CaMgPtGaO6 (R3)

CaMgPtGaO6 was modelled from Mg2PtGaO6 (R3) by replacing 50% of the Mg by Ca in an ordered pattern.

Structure relaxed by r2SCAN in our DFT code. Relaxed separately: the hybrid HSE06 (our DFT code) and PBEsol (our DFT code).

Computing times, on virtual CPUs of a shared Intel Xeon server
Method | k-points | One run
r2SCAN (our DFT code) | 7×7×7 | 92 s on 1 CPU
PBEsol (our DFT code) | 7×7×7 | 53 s on 1 CPU
r2SCAN-L (VASP) | 7×7×7 | not given
r2SCAN+D3(BJ)-ATM (our DFT code) | 7×7×7 | 53 s on 1 CPU
HSE06 (our DFT code) | 7×7×7 | 68 s on 6 CPUs
One run is the wall time to compute the 10-atom cell from scratch, at fixed geometry with those k-points, plus any analysis of its bands, orbitals and charges, which differs between methods.

HSE06 tends to make a metal's bands too wide and its moments too large, so a GGA is often nearer to measurement. The density of states is a broadened average over interpolated bands, and can be 20% or more from the value at the Fermi level itself.

The crystal is trigonal (R3). Its primitive cell in JSON:
{"lattice_angstrom": [[2.6544, 1.5325, 4.4636], [-2.6544, 1.5325, 4.4636], [0.0, -3.065, 4.4636]], "species": ["O", "O", "O", "O", "O", "O", "Ca", "Mg", "Ga", "Pt"], "fractional": [[0.4584, 0.0765, 0.6427], [0.0765, 0.6427, 0.4584], [0.6427, 0.4584, 0.0765], [0.5561, 0.9264, 0.1724], [0.9264, 0.1724, 0.5561], [0.1724, 0.5561, 0.9264], [0.0269, 0.0269, 0.0269], [0.5084, 0.5084, 0.5084], [0.7968, 0.7968, 0.7968], [0.2981, 0.2981, 0.2981]]}

Property | Method and value
Formation energy (eV/atom) | r2SCAN gives −1.888, HSE06 gives −1.663, PBEsol gives −1.780
Volume per atom (Å³) | r2SCAN gives 10.89, HSE06 gives 10.82, PBEsol gives 10.87
Bulk modulus (GPa) | HSE06 gives 182, PBEsol gives 171
Density of states within 0.4 eV of E_F (states/eV per atom) | r2SCAN gives 0.46, HSE06 gives 0.32, PBEsol gives 0.46

It has no band gap in r2SCAN, and the states at the Fermi level are mainly O p and Pt d. It has none in HSE06 either.

At 0 K, r2SCAN finds no imaginary vibration at the zone centre. Its r2SCAN energy of mixing from Mg2PtGaO6 and Ca2PtGaO6 in the R3 structure is +46 meV/atom.